Relaxed structures: LiYW2O8

One point defect at a time was put into LiYW2O8: Li vacancy; O vacancy (site 4 of 4); W-on-Y antisite. The perfect cell has 48 atoms. Its lattice was held, and the atoms relaxed.

LiYW2O8 (P2/c), relaxed in r2SCAN+D3(BJ):
{"group": "P2/c", "cell": {"a": 4.957, "b": 5.841, "c": 10.849, "beta": 113.61}, "sites": [["Li", "2e", 0, 0.2424, 0.25], ["O", "4g", 0.147, 0.3917, 0.5952], ["O", "4g", 0.2246, 0.1291, 0.1371], ["O", "4g", 0.287, 0.1289, 0.8933], ["O", "4g", 0.3521, 0.4149, 0.3861], ["W", "4g", 0.266, 0.3188, 0.018], ["Y", "2f", 0.5, 0.1923, 0.75]]}

A neutral Li vacancy in LiYW2O8 (P2/c), 48-atom cell, spin-polarized, relaxed in r2SCAN:
{"group": "C2", "cell": {"a": 9.948, "b": 11.777, "c": 9.979, "beta": 93.3}, "sites": [["Li", "2a", 0, 0.9991, 0], ["Li", "4c", 0.2464, 0.7455, 0.4946], ["O", "4c", 0.0632, 0.1863, 0.8563], ["O", "4c", 0.0775, 0.691, 0.3849], ["O", "4c", 0.083, 0.1908, 0.3889], ["O", "4c", 0.0852, 0.6931, 0.853], ["O", "4c", 0.0932, 0.4309, 0.3436], ["O", "4c", 0.0968, 0.9301, 0.3452], ["O", "4c", 0.1091, 0.9208, 0.8591], ["O", "4c", 0.121, 0.4026, 0.8651], ["O", "4c", 0.1411, 0.8216, 0.1526], ["O", "4c", 0.1429, 0.329, 0.6407], ["O", "4c", 0.144, 0.834, 0.6315], ["O", "4c", 0.1526, 0.3226, 0.1566], ["O", "4c", 0.17, 0.0592, 0.1111], ["O", "4c", 0.1766, 0.5688, 0.121], ["O", "4c", 0.1777, 0.5557, 0.6459], ["O", "4c", 0.1808, 0.06, 0.6367], ["W", "4c", 0.0056, 0.2834, 0.267], ["W", "4c", 0.0063, 0.7849, 0.7327], ["W", "4c", 0.2423, 0.9638, 0.2322], ["W", "4c", 0.2465, 0.4691, 0.2343], ["Y", "2b", 0, 0.0296, 0.5], ["Y", "2b", 0, 0.5336, 0.5], ["Y", "4c", 0.2456, 0.2238, 0.9942]]}

A neutral Li vacancy in LiYW2O8 (P2/c), 48-atom cell, spin-polarized, relaxed in PBEsol:
{"group": "C2", "cell": {"a": 9.934, "b": 11.705, "c": 9.956, "beta": 93.45}, "sites": [["Li", "2a", 0, 0.0036, 0], ["Li", "4c", 0.2479, 0.744, 0.4948], ["O", "4c", 0.0622, 0.1842, 0.857], ["O", "4c", 0.0768, 0.6908, 0.3859], ["O", "4c", 0.082, 0.1898, 0.3895], ["O", "4c", 0.087, 0.6941, 0.8539], ["O", "4c", 0.0915, 0.4313, 0.3434], ["O", "4c", 0.0965, 0.9306, 0.3436], ["O", "4c", 0.1081, 0.9215, 0.8587], ["O", "4c", 0.1208, 0.4001, 0.868], ["O", "4c", 0.1415, 0.8204, 0.152], ["O", "4c", 0.1446, 0.8359, 0.6306], ["O", "4c", 0.1447, 0.3282, 0.6388], ["O", "4c", 0.1528, 0.323, 0.1578], ["O", "4c", 0.1709, 0.0595, 0.1094], ["O", "4c", 0.1759, 0.5554, 0.647], ["O", "4c", 0.1774, 0.5703, 0.121], ["O", "4c", 0.1822, 0.0606, 0.6341], ["W", "4c", 0.0032, 0.2839, 0.2681], ["W", "4c", 0.0065, 0.786, 0.7328], ["W", "4c", 0.2442, 0.9623, 0.2301], ["W", "4c", 0.2462, 0.4687, 0.2346], ["Y", "2b", 0, 0.0285, 0.5], ["Y", "2b", 0, 0.5337, 0.5], ["Y", "4c", 0.2425, 0.2247, 0.9943]]}

A neutral Li vacancy in LiYW2O8 (P2/c), 48-atom cell, spin-polarized, relaxed in r2SCAN+D3(BJ):
{"group": "C2", "cell": {"a": 9.914, "b": 11.683, "c": 9.96, "beta": 93.52}, "sites": [["Li", "2a", 0, 0.0006, 0], ["Li", "4c", 0.2466, 0.7437, 0.495], ["O", "4c", 0.0638, 0.1843, 0.8563], ["O", "4c", 0.0783, 0.6904, 0.3858], ["O", "4c", 0.0836, 0.1902, 0.3893], ["O", "4c", 0.085, 0.691, 0.8526], ["O", "4c", 0.0941, 0.4311, 0.3433], ["O", "4c", 0.0973, 0.9304, 0.345], ["O", "4c", 0.1097, 0.9199, 0.8603], ["O", "4c", 0.1211, 0.4021, 0.8654], ["O", "4c", 0.1406, 0.8215, 0.1528], ["O", "4c", 0.1424, 0.3301, 0.6397], ["O", "4c", 0.1436, 0.835, 0.6309], ["O", "4c", 0.1518, 0.3222, 0.1564], ["O", "4c", 0.1693, 0.06, 0.1106], ["O", "4c", 0.1748, 0.569, 0.1197], ["O", "4c", 0.1781, 0.5579, 0.6455], ["O", "4c", 0.1804, 0.0624, 0.6376], ["W", "4c", 0.0054, 0.2828, 0.2667], ["W", "4c", 0.0063, 0.7843, 0.7326], ["W", "4c", 0.2425, 0.9646, 0.2324], ["W", "4c", 0.2466, 0.4698, 0.234], ["Y", "2b", 0, 0.0284, 0.5], ["Y", "2b", 0, 0.5321, 0.5], ["Y", "4c", 0.2461, 0.2248, 0.9943]]}

A neutral O vacancy (site 4 of 4) in LiYW2O8 (P2/c), 48-atom cell, relaxed in r2SCAN:
47
Lattice="4.9742 5.8886 -0.0159 4.9742 -5.8886 -0.0159 -0.6064 0 -9.9609" pbc="T T T"
W 5.619 -1.833 -9.788
W 5.705 3.932 -9.787
O 4.709 2.308 -9.05
O 2.508 0.814 -8.955
O 4.736 -3.505 -8.926
O 7.147 -2.382 -8.916
O 7.313 0.775 -8.908
O 2.215 -2.43 -8.778
O 4.899 -0.734 -8.594
O 4.958 5.079 -8.619
Y 0.861 1.064 -7.492
Li 3.295 4.417 -7.523
Li 3.317 -1.42 -7.435
Y 5.677 1.143 -7.439
O 1.648 -0.798 -6.327
O 6.65 -0.736 -6.344
O 4.432 3.4 -6.165
O 3.96 0.753 -6.074
O 4.149 -5.019 -6.049
O 4.398 -2.322 -6.038
O 1.806 2.349 -5.922
O 6.85 2.297 -5.945
W 5.926 -1.834 -5.157
W 5.883 3.976 -5.174
W 3.434 -3.964 -4.807
W 3.367 1.871 -4.801
O 2.449 -2.319 -4.007
O 7.488 -2.303 -4.037
O 5.196 5.077 -3.958
O 5.34 -0.679 -3.894
O 4.898 2.372 -3.917
O 4.87 -3.339 -3.802
O 7.709 0.767 -3.675
O 2.668 0.751 -3.624
Li 5.886 1.019 -2.856
Li 6.001 -4.351 -2.471
Y 3.646 -1.203 -2.514
Y 8.56 -1.094 -2.46
O 4.348 -5.042 -1.392
O 4.438 0.755 -1.425
O 2.273 2.482 -1.175
O 1.962 -0.916 -1.11
O 6.826 -0.732 -1.108
O 4.76 3.529 -1.026
O 4.681 -2.312 -0.921
W 3.757 1.908 -0.256
W 3.782 -4.014 -0.035

A neutral O vacancy (site 4 of 4) in LiYW2O8 (P2/c), 48-atom cell, relaxed in PBEsol:
47
Lattice="4.9671 5.8527 -0.0096 4.9671 -5.8527 -0.0096 -0.6182 0 -9.9369" pbc="T T T"
W 5.606 -1.797 -9.768
W 5.712 3.912 -9.778
O 4.705 2.293 -9.041
O 4.741 -3.488 -8.916
O 7.155 -2.331 -8.912
O 2.479 0.836 -8.926
O 7.277 0.796 -8.852
O 2.24 -2.384 -8.756
O 4.88 -0.718 -8.553
O 4.962 5.036 -8.574
Y 0.835 1.036 -7.471
Li 3.292 4.394 -7.496
Li 3.306 -1.378 -7.383
Y 5.628 1.15 -7.397
O 1.616 -0.803 -6.304
O 6.617 -0.732 -6.334
O 4.423 3.317 -6.165
O 3.925 0.69 -6.062
O 4.139 -5.024 -6.025
O 4.374 -2.334 -6.015
O 1.794 2.317 -5.915
O 6.839 2.262 -5.919
W 5.909 -1.837 -5.137
W 5.858 3.921 -5.14
W 3.43 -3.95 -4.788
W 3.355 1.838 -4.795
O 2.437 -2.313 -3.989
O 7.483 -2.298 -4.032
O 5.336 -0.674 -3.871
O 4.897 2.327 -3.913
O 5.148 5.019 -3.93
O 4.867 -3.318 -3.779
O 2.651 0.729 -3.603
O 7.702 0.748 -3.637
Li 5.887 1.003 -2.805
Y 3.642 -1.199 -2.511
Li 5.991 -4.325 -2.442
Y 8.511 -1.104 -2.427
O 4.306 -5.005 -1.371
O 4.404 0.757 -1.427
O 2.283 2.539 -1.199
O 1.972 -0.875 -1.122
O 6.79 -0.659 -1.103
O 4.784 3.518 -1.042
O 4.679 -2.285 -0.919
W 3.754 1.927 -0.251
W 3.771 -3.96 -0.011

A neutral O vacancy (site 4 of 4) in LiYW2O8 (P2/c), 48-atom cell, relaxed in r2SCAN+D3(BJ):
47
Lattice="4.9572 5.8413 -0.006 4.9572 -5.8413 -0.006 -0.6241 0 -9.9406" pbc="T T T"
W 5.577 -1.806 -9.756
W 5.67 3.907 -9.758
O 4.667 2.286 -9.026
O 4.695 -3.479 -8.901
O 7.102 -2.367 -8.88
O 7.279 0.743 -8.864
O 2.473 0.785 -8.939
O 2.183 -2.42 -8.74
O 4.854 -0.719 -8.557
O 4.916 5.043 -8.587
Li 8.224 -1.434 -7.509
Y 0.839 1.067 -7.477
Li 3.289 -1.393 -7.407
Y 5.644 1.154 -7.411
O 1.637 -0.784 -6.313
O 6.623 -0.724 -6.329
O 4.413 3.359 -6.151
O 4.123 -5.01 -6.024
O 4.375 -2.318 -6.026
O 3.943 0.719 -6.048
O 1.797 2.323 -5.909
O 6.823 2.275 -5.915
W 5.896 -1.813 -5.139
W 5.853 3.951 -5.147
W 3.415 -3.943 -4.788
W 3.348 1.845 -4.786
O 2.425 -2.3 -3.989
O 7.45 -2.282 -4.019
O 5.313 -0.653 -3.885
O 4.869 2.36 -3.891
O 5.165 5.058 -3.938
O 4.845 -3.306 -3.778
O 2.641 0.736 -3.605
O 7.669 0.754 -3.639
Li 5.865 1.018 -2.822
Li 5.98 -4.34 -2.457
Y 3.634 -1.202 -2.506
Y 8.518 -1.104 -2.434
O 4.336 -5.007 -1.384
O 4.424 0.744 -1.422
O 2.27 2.483 -1.183
O 1.961 -0.885 -1.102
O 6.795 -0.694 -1.088
O 4.758 3.5 -1.023
O 4.663 -2.288 -0.907
W 3.741 1.888 -0.25
W 3.763 -3.988 -0.027

A neutral W-on-Y antisite in LiYW2O8 (P2/c), 48-atom cell, spin-polarized, relaxed in r2SCAN:
{"group": "C2", "cell": {"a": 9.948, "b": 11.777, "c": 9.979, "beta": 93.3}, "sites": [["Li", "2b", 0, 0.4979, 0.5], ["Li", "2b", 0, 0.9976, 0.5], ["Li", "4c", 0.2484, 0.2573, 0.9964], ["O", "4c", 0.0619, 0.8122, 0.356], ["O", "4c", 0.0644, 0.318, 0.8829], ["O", "4c", 0.0825, 0.3019, 0.3596], ["O", "4c", 0.0834, 0.8104, 0.8895], ["O", "4c", 0.0866, 0.5652, 0.8578], ["O", "4c", 0.0996, 0.0727, 0.8467], ["O", "4c", 0.1109, 0.0752, 0.3536], ["O", "4c", 0.1116, 0.5897, 0.3683], ["O", "4c", 0.144, 0.1657, 0.131], ["O", "4c", 0.1464, 0.1783, 0.6519], ["O", "4c", 0.1502, 0.6726, 0.6636], ["O", "4c", 0.1526, 0.6805, 0.1443], ["O", "4c", 0.1595, 0.4561, 0.1363], ["O", "4c", 0.169, 0.4348, 0.6204], ["O", "4c", 0.1761, 0.9384, 0.6199], ["O", "4c", 0.1842, 0.9378, 0.1331], ["W", "2a", 0, 0.4519, 0], ["W", "4c", 0, 0.7161, 0.773], ["W", "4c", 0.005, 0.2125, 0.2338], ["W", "4c", 0.2432, 0.5305, 0.7407], ["W", "4c", 0.2496, 0.5393, 0.2653], ["Y", "2a", 0, 0.9721, 0], ["Y", "4c", 0.2385, 0.7751, 0.4977]]}

A neutral W-on-Y antisite in LiYW2O8 (P2/c), 48-atom cell, spin-polarized, relaxed in PBEsol:
{"group": "C2", "cell": {"a": 9.934, "b": 11.705, "c": 9.956, "beta": 93.45}, "sites": [["Li", "2b", 0, 0.4953, 0.5], ["Li", "2b", 0, 0.9945, 0.5], ["Li", "4c", 0.2486, 0.2583, 0.9961], ["O", "4c", 0.0587, 0.3195, 0.8835], ["O", "4c", 0.0617, 0.8149, 0.3571], ["O", "4c", 0.0828, 0.8108, 0.8899], ["O", "4c", 0.0828, 0.3029, 0.362], ["O", "4c", 0.086, 0.5636, 0.8601], ["O", "4c", 0.0998, 0.0726, 0.8471], ["O", "4c", 0.1098, 0.076, 0.3522], ["O", "4c", 0.1102, 0.5914, 0.3686], ["O", "4c", 0.1459, 0.1638, 0.1301], ["O", "4c", 0.1469, 0.1785, 0.6516], ["O", "4c", 0.15, 0.6725, 0.6645], ["O", "4c", 0.1541, 0.681, 0.145], ["O", "4c", 0.1575, 0.4574, 0.1331], ["O", "4c", 0.171, 0.4344, 0.6208], ["O", "4c", 0.178, 0.9378, 0.6197], ["O", "4c", 0.1845, 0.9352, 0.1307], ["W", "2a", 0, 0.4499, 0], ["W", "4c", 0.0009, 0.7165, 0.2285], ["W", "4c", 0.0069, 0.2108, 0.2358], ["W", "4c", 0.2435, 0.5306, 0.7438], ["W", "4c", 0.2491, 0.5407, 0.2645], ["Y", "2a", 0, 0.9725, 0], ["Y", "4c", 0.2381, 0.7749, 0.4977]]}

A neutral W-on-Y antisite in LiYW2O8 (P2/c), 48-atom cell, spin-polarized, relaxed in r2SCAN+D3(BJ):
{"group": "C2", "cell": {"a": 9.914, "b": 11.683, "c": 9.96, "beta": 93.52}, "sites": [["Li", "2b", 0, 0.4954, 0.5], ["Li", "2b", 0, 0.9941, 0.5], ["Li", "4c", 0.2479, 0.2595, 0.9952], ["O", "4c", 0.0619, 0.8149, 0.3558], ["O", "4c", 0.0654, 0.3178, 0.8834], ["O", "4c", 0.0831, 0.304, 0.3594], ["O", "4c", 0.0842, 0.8114, 0.8902], ["O", "4c", 0.0864, 0.5651, 0.8583], ["O", "4c", 0.0998, 0.0722, 0.8458], ["O", "4c", 0.1119, 0.0755, 0.3542], ["O", "4c", 0.1125, 0.591, 0.3699], ["O", "4c", 0.1438, 0.165, 0.1302], ["O", "4c", 0.145, 0.1782, 0.6509], ["O", "4c", 0.1493, 0.6728, 0.664], ["O", "4c", 0.1534, 0.6808, 0.1447], ["O", "4c", 0.1594, 0.455, 0.1368], ["O", "4c", 0.1677, 0.4338, 0.6202], ["O", "4c", 0.175, 0.9376, 0.6184], ["O", "4c", 0.1846, 0.9359, 0.1327], ["W", "2a", 0, 0.4519, 0], ["W", "4c", 0.0004, 0.7172, 0.2269], ["W", "4c", 0.0056, 0.2126, 0.2345], ["W", "4c", 0.2426, 0.5298, 0.7411], ["W", "4c", 0.25, 0.5389, 0.2662], ["Y", "2a", 0, 0.9736, 0], ["Y", "4c", 0.238, 0.7735, 0.4974]]}
